Relaxed structures: IrAg2Cu3

In IrAg2Cu3, every Cu atom was replaced by Co or In. Each began in the structure of IrAg2Cu3, and the atoms and the lattice relaxed within its symmetry.

IrAg2Cu3 (P2/m), relaxed in SCAN+rVV10 (VASP):
{"group": "P2/m", "cell": {"a": 4.478, "b": 2.69, "c": 6.748, "beta": 97.18}, "sites": [["Ag", "2n", 0.2215, 0.5, 0.3555], ["Cu", "1e", 0.5, 0.5, 0], ["Cu", "2m", 0.294, 0, 0.699], ["Ir", "1a", 0, 0, 0]]}

IrAg2Cu3 (P2/m), relaxed in HSE12s (our DFT code):
{"group": "P2/m", "cell": {"a": 4.591, "b": 2.715, "c": 6.903, "beta": 97.8}, "sites": [["Ag", "2n", 0.2267, 0.5, 0.3509], ["Cu", "1e", 0.5, 0.5, 0], ["Cu", "2m", 0.2858, 0, 0.6964], ["Ir", "1a", 0, 0, 0]]}

IrAg2Cu3 (P2/m), relaxed in vdW-DF2 (SIESTA):
{"group": "P2/m", "cell": {"a": 4.715, "b": 2.852, "c": 7.12, "beta": 97.94}, "sites": [["Ag", "2n", 0.221, 0.5, 0.3564], ["Cu", "1e", 0.5, 0.5, 0], ["Cu", "2m", 0.2961, 0, 0.7026], ["Ir", "1a", 0, 0, 0]]}

IrAg2Co3 (P2/m), spin-polarized, relaxed in PBEsol (our DFT code):
{"group": "P2/m", "cell": {"a": 4.511, "b": 2.665, "c": 6.664, "beta": 96.8}, "sites": [["Ag", "2n", 0.2204, 0.5, 0.358], ["Co", "1e", 0.5, 0.5, 0], ["Co", "2m", 0.2981, 0, 0.7107], ["Ir", "1a", 0, 0, 0]]}

IrAg2In3 (P2/m), unstable to distortion according to a learned potential, relaxed in PBEsol (our DFT code):
{"group": "P2/m", "cell": {"a": 4.762, "b": 3.082, "c": 7.593, "beta": 92.05}, "sites": [["Ag", "2n", 0.1877, 0.5, 0.6777], ["In", "1e", 0.5, 0.5, 0], ["In", "2m", 0.2975, 0, 0.3369], ["Ir", "1a", 0, 0, 0]]}

IrAg2In3 (P2/m), unstable to distortion according to a learned potential, relaxed in SCAN+rVV10 (VASP):
{"group": "P2/m", "cell": {"a": 4.733, "b": 3.043, "c": 7.751, "beta": 93.7}, "sites": [["Ag", "2n", 0.1931, 0.5, 0.6701], ["In", "1e", 0.5, 0.5, 0], ["In", "2m", 0.2954, 0, 0.3293], ["Ir", "1a", 0, 0, 0]]}

IrAg2In3 (P2/m), unstable to distortion according to a learned potential, relaxed in HSE12s (our DFT code):
{"group": "P2/m", "cell": {"a": 4.791, "b": 3.092, "c": 7.781, "beta": 93.67}, "sites": [["Ag", "2n", 0.1909, 0.5, 0.6719], ["In", "1e", 0.5, 0.5, 0], ["In", "2m", 0.2958, 0, 0.3276], ["Ir", "1a", 0, 0, 0]]}

IrAg2In3 (P2/m), unstable to distortion according to a learned potential, relaxed in HSE06 (our DFT code):
{"group": "P2/m", "cell": {"a": 4.788, "b": 3.092, "c": 7.787, "beta": 93.45}, "sites": [["Ag", "2n", 0.191, 0.5, 0.6724], ["In", "1e", 0.5, 0.5, 0], ["In", "2m", 0.296, 0, 0.3286], ["Ir", "1a", 0, 0, 0]]}
